Relaxed structures: Ta2Mo2Se7Te

One point defect at a time was put into Ta2Mo2Se7Te: Mo vacancy (next to 5 Se and 1 Te); Ta vacancy (next to 4 Se and 2 Te); Mo-on-Ta antisite (next to 4 Se and 2 Te). The perfect cell has 24 atoms. Its lattice was held, and the atoms relaxed.

Ta2Mo2Se7Te (Pm), relaxed in r2SCAN+D3(BJ):
{"group": "Pm", "cell": {"a": 5.908, "b": 3.407, "c": 13.07, "beta": 90.12}, "sites": [["Mo", "1a", 0.3245, 0, 0.7435], ["Mo", "1b", 0.1642, 0.5, 0.2542], ["Se", "1a", 0.329, 0, 0.1297], ["Se", "1a", 0.3303, 0, 0.3784], ["Se", "1a", 0.6613, 0, 0.62], ["Se", "1b", 0.1698, 0.5, 0.87], ["Se", "1b", 0.1731, 0.5, 0.6152], ["Se", "1b", 0.8359, 0.5, 0.3808], ["Se", "1b", 0.836, 0.5, 0.1273], ["Ta", "1a", 0.6699, 0, 0.2538], ["Ta", "1b", 0.8433, 0.5, 0.7406], ["Te", "1a", 0.6627, 0, 0.8866]]}

Ta2Mo2Se7Te (Pm), relaxed in rVV10:
{"group": "Pm", "cell": {"a": 6.001, "b": 3.451, "c": 13.207, "beta": 90.18}, "sites": [["Mo", "1a", 0.325, 0, 0.7436], ["Mo", "1b", 0.1655, 0.5, 0.2542], ["Se", "1a", 0.3292, 0, 0.1282], ["Se", "1a", 0.3312, 0, 0.3798], ["Se", "1a", 0.6611, 0, 0.6183], ["Se", "1b", 0.1692, 0.5, 0.871], ["Se", "1b", 0.172, 0.5, 0.6142], ["Se", "1b", 0.8364, 0.5, 0.1264], ["Se", "1b", 0.8367, 0.5, 0.3818], ["Ta", "1a", 0.6689, 0, 0.2539], ["Ta", "1b", 0.8426, 0.5, 0.7404], ["Te", "1a", 0.6625, 0, 0.8884]]}

A neutral Mo vacancy (next to 5 Se and 1 Te) in Ta2Mo2Se7Te (Pm), 24-atom cell, relaxed in r2SCAN+D3(BJ):
23
Lattice="0 -6.8149 0 5.9081 -3.4074 0.0062 0.0132 3.4074 13.0696" pbc="T T T"
Se 3.956 -6.815 1.708
Se 0.966 -5.125 1.7
Se 3.949 -3.407 1.696
Se 0.966 -1.69 1.7
Mo 4.923 -8.515 3.334
Mo 4.923 -5.115 3.334
Ta 1.959 -3.407 3.336
Ta 1.957 -6.815 3.355
Se 3.964 -6.815 4.964
Se 0.958 -5.107 4.991
Se 3.956 -3.407 4.962
Se 0.958 -1.708 4.991
Se 4.928 -5.13 8.012
Se 4.928 -1.685 8.012
Se 2.065 -3.407 8.066
Se 2.16 0 8.199
Mo 4.148 -3.407 9.64
Ta 0.911 -1.624 9.57
Ta 0.911 1.624 9.57
Se 5.011 -5.058 11.383
Se 5.011 -1.757 11.383
Te 2.083 -3.407 11.458
Te 1.457 0 11.821

A neutral Mo vacancy (next to 5 Se and 1 Te) in Ta2Mo2Se7Te (Pm), 24-atom cell, relaxed in rVV10:
23
Lattice="0 -6.9022 0 6.0006 -3.4511 0.0095 0.0205 3.4511 13.2068" pbc="T T T"
Se 4.013 -6.902 1.703
Se 0.977 -5.189 1.695
Se 4.014 -3.451 1.692
Se 0.977 -1.713 1.695
Mo 4.994 -8.623 3.367
Ta 1.99 -6.902 3.385
Mo 4.994 -5.182 3.367
Ta 1.997 -3.451 3.363
Se 4.02 -6.902 5.034
Se 4.013 -3.451 5.03
Se 0.969 -5.17 5.052
Se 0.969 -1.732 5.052
Se 4.999 -5.189 8.107
Se 4.999 -1.713 8.107
Se 2.091 -3.451 8.161
Se 2.135 0 8.211
Ta 0.928 -1.639 9.699
Ta 0.928 1.639 9.699
Mo 4.184 -3.451 9.777
Se 5.08 -5.121 11.53
Se 5.08 -1.781 11.53
Te 2.104 -3.451 11.612
Te 1.728 0 11.904

A neutral Ta vacancy (next to 4 Se and 2 Te) in Ta2Mo2Se7Te (Pm), 24-atom cell, relaxed in r2SCAN+D3(BJ):
23
Lattice="0 -6.8149 0 5.9081 -3.4074 0.0062 0.0132 3.4074 13.0696" pbc="T T T"
Se 0.978 -5.111 1.639
Se 3.973 -6.834 1.711
Se 3.973 -3.389 1.711
Se 0.967 -1.704 1.706
Mo 4.978 -8.519 3.339
Ta 1.962 -6.766 3.33
Mo 4.904 -5.111 3.341
Ta 1.962 -3.456 3.33
Se 3.966 -6.835 4.964
Se 0.981 -5.111 5.015
Se 3.966 -3.388 4.964
Se 0.973 -1.704 4.956
Se 4.934 -5.111 8.029
Se 2.014 -3.461 8.104
Se 2.014 0.054 8.104
Se 5.02 -1.704 8.21
Mo 3.94 -3.361 9.637
Ta 1.085 -1.704 9.602
Mo 3.94 -0.046 9.637
Se 4.929 -5.111 11.235
Se 4.629 -1.704 11.451
Te 2.015 -3.461 11.609
Te 2.015 0.053 11.609

A neutral Ta vacancy (next to 4 Se and 2 Te) in Ta2Mo2Se7Te (Pm), 24-atom cell, relaxed in rVV10:
23
Lattice="0 -6.9022 0 6.0006 -3.4511 0.0095 0.0205 3.4511 13.2068" pbc="T T T"
Se 4.035 -6.914 1.711
Se 0.985 -5.177 1.666
Se 4.035 -3.44 1.711
Se 0.984 -1.726 1.702
Mo 5.031 -8.628 3.382
Ta 2.003 -6.875 3.369
Mo 4.991 -5.177 3.381
Ta 2.003 -3.478 3.369
Se 4.025 -6.914 5.043
Se 4.025 -3.44 5.043
Se 0.988 -1.726 5.036
Se 0.991 -5.177 5.067
Se 5.004 -5.177 8.099
Se 2.026 -3.526 8.204
Se 5.038 -1.726 8.207
Se 2.026 0.075 8.204
Mo 4.021 -3.399 9.746
Ta 1.086 -1.726 9.703
Mo 4.021 -0.052 9.746
Se 5.008 -5.177 11.379
Se 4.853 -1.726 11.535
Te 2.06 -3.46 11.758
Te 2.06 0.009 11.758

A neutral Mo-on-Ta antisite (next to 4 Se and 2 Te) in Ta2Mo2Se7Te (Pm), 24-atom cell, relaxed in r2SCAN+D3(BJ):
24
Lattice="0 -6.8149 0 5.9081 -3.4074 0.0062 0.0132 3.4074 13.0696" pbc="T T T"
Se 3.962 -6.813 1.698
Se 0.968 -5.111 1.668
Se 3.962 -3.409 1.698
Se 0.967 -1.704 1.66
Mo 4.933 -8.519 3.327
Ta 1.95 -6.821 3.319
Mo 4.942 -5.111 3.327
Ta 1.95 -3.401 3.319
Se 3.957 -6.813 4.949
Se 3.957 -3.41 4.949
Se 0.97 -5.111 4.973
Se 0.971 -1.704 4.98
Se 4.906 -5.111 8.058
Se 2.001 -3.429 8.117
Se 4.926 -1.704 8.081
Se 2.001 0.021 8.117
Mo 3.986 -3.411 9.713
Ta 0.959 -1.704 9.685
Mo 3.986 0.004 9.713
Mo 0.956 1.704 9.709
Se 4.93 -1.704 11.343
Se 4.921 -5.111 11.363
Te 1.996 -3.425 11.574
Te 1.996 0.018 11.574

A neutral Mo-on-Ta antisite (next to 4 Se and 2 Te) in Ta2Mo2Se7Te (Pm), 24-atom cell, relaxed in rVV10:
24
Lattice="0 -6.9022 0 6.0006 -3.4511 0.0095 0.0205 3.4511 13.2068" pbc="T T T"
Se 4.025 -6.902 1.694
Se 0.982 -5.177 1.669
Se 4.025 -3.452 1.694
Se 0.981 -1.726 1.667
Mo 5.007 -8.628 3.363
Ta 1.991 -6.904 3.353
Mo 5.009 -5.177 3.363
Ta 1.991 -3.449 3.353
Se 4.018 -6.902 5.022
Se 0.983 -5.177 5.041
Se 4.018 -3.452 5.022
Se 0.984 -1.726 5.042
Se 4.992 -5.177 8.131
Se 2.04 -3.472 8.185
Se 5.013 -1.726 8.155
Se 2.04 0.021 8.185
Mo 4.052 -3.453 9.82
Ta 0.984 -1.726 9.787
Mo 4.052 0.002 9.82
Mo 0.981 1.726 9.813
Se 5.006 -5.177 11.5
Se 5.016 -1.726 11.483
Te 2.033 -3.467 11.717
Te 2.033 0.016 11.717
